Relaxed structures: ZrO2

Biaxial strain was applied to ZrO2 in the (100) plane. Positive strain is tensile. The atoms and the rest of the lattice relaxed, so that the only stress is the imposed one.

ZrO2 (Pca21), -1.2% biaxial strain in the (100) plane, relaxed in PBE (Quantum ESPRESSO):
{"group": "Pca2_1", "cell": {"a": 5.368, "b": 5.037, "c": 5.067}, "sites": [["O", "4a", 0.1324, 0.9306, 0.1102], ["O", "4a", 0.2283, 0.4619, 0.4982], ["Zr", "4a", 0.0319, 0.7329, 0.7476]]}

ZrO2 (Pca21), -2.4% biaxial strain in the (100) plane, relaxed in PBE (Quantum ESPRESSO):
{"group": "Pca2_1", "cell": {"a": 5.41, "b": 4.976, "c": 5.005}, "sites": [["O", "4a", 0.1281, 0.9245, 0.1178], ["O", "4a", 0.2314, 0.4575, 0.494], ["Zr", "4a", 0.0334, 0.7313, 0.7442]]}

ZrO2 (Pca21), -3.6% biaxial strain in the (100) plane, relaxed in PBE (Quantum ESPRESSO):
{"group": "Pca2_1", "cell": {"a": 5.451, "b": 4.915, "c": 4.944}, "sites": [["O", "4a", 0.1234, 0.9171, 0.1273], ["O", "4a", 0.235, 0.4522, 0.4888], ["Zr", "4a", 0.0347, 0.7298, 0.7399]]}

ZrO2 (Pca21), -3.6% biaxial strain in the (100) plane, other dimensions held, relaxed in PBE (Quantum ESPRESSO):
{"group": "Pca2_1", "cell": {"a": 5.325, "b": 4.915, "c": 4.944}, "sites": [["O", "4a", 0.1197, 0.9128, 0.1309], ["O", "4a", 0.2404, 0.4501, 0.4875], ["Zr", "4a", 0.0341, 0.7295, 0.7376]]}
